Relaxed structures: CaTiB4C4

In CaTiB4C4, every Ti atom was replaced by Mn, Zr, Hf or Ta. Each began in the structure of CaTiB4C4, and the atoms and the lattice relaxed within its symmetry.

CaHfB4C4 (P4/m), held on the lattice of CaTiB4C4, relaxed in PBEsol (VASP):
{"group": "P4/m", "cell": {"a": 5.283, "c": 3.249}, "sites": [["B", "4k", 0.1336, 0.3631, 0.5], ["C", "4k", 0.1586, 0.6679, 0.5], ["Ca", "1c", 0.5, 0.5, 0], ["Hf", "1a", 0, 0, 0]]}
